Ba2AgHg3Ga6 (P-6m2)

This crystal was built from BaAg2Sn3 (P6/mmm) by replacing Sn by Ga, then replacing 75% of the Ag by Hg in an ordered pattern.

We optimised the atoms and lattice with plane-wave PBEsol in our DFT code, keeping the symmetry. For comparison we relaxed it with the hybrid HSE12s (our DFT code), the machine-learned potential PET-MAD-S 1.6 and r2SCAN (our DFT code).

Computing times, on virtual CPUs of a shared AMD EPYC server
Method | k-points | One run
PBEsol (our DFT code) | 7×7×4 | 86 s on 1 CPU
r2SCAN (our DFT code) | 7×7×4 | 88 s on 1 CPU
HSE12s (our DFT code) | 7×7×4 | 2.1 min on 12 CPUs
PET-MAD-S 1.6 | n/a | under 1 s on 1 CPU
One run is the wall time to compute the 12-atom cell from scratch, at fixed geometry with those k-points, plus any analysis of its bands, orbitals and charges, which differs between methods.

PBEsol: This metal's shear constants change too much with the k-mesh or smearing to give. HSE12s tends to make a metal's bands too wide and its moments too large, so a GGA is often nearer to measurement. HSE12s is a refit of the screened hybrid HSE06, with more exact exchange of half the range. The density of states is a broadened average over interpolated bands, and can be 20% or more from the value at the Fermi level itself.

Hexagonal, P-6m2 (No. 187), with a = 5.877 Å, c = 9.090 Å
Hg 1c (1/3, 2/3, 0), 1d (1/3, 2/3, 1/2), 1e (2/3, 1/3, 0)
Ag 1f (2/3, 1/3, 1/2)
Ga 6n (0.5034, 0.0068, 0.255)
Ba 1a (0, 0, 0), 1b (0, 0, 1/2)

Property | Method and value
Formation energy (eV/atom) | PBEsol gives −0.297, PET-MAD-S 1.6 gives −0.241, r2SCAN gives −0.255
Volume per atom (Å³) | PBEsol gives 22.66, HSE12s gives 23.82, PET-MAD-S 1.6 gives 23.75, r2SCAN gives 23.40
Bulk modulus (GPa) | PBEsol gives 52
Density of states within 0.4 eV of E_F (states/eV per atom) | PBEsol gives 0.36, HSE12s gives 0.32, r2SCAN gives 0.34

It has no band gap in PBEsol. It has none in HSE12s either. r2SCAN-L in the program VASP has no result, as it failed a test of convergence.

At 0 K, PBEsol finds no imaginary vibration at the zone centre, though r2SCAN finds a vibration that is very soft or unstable.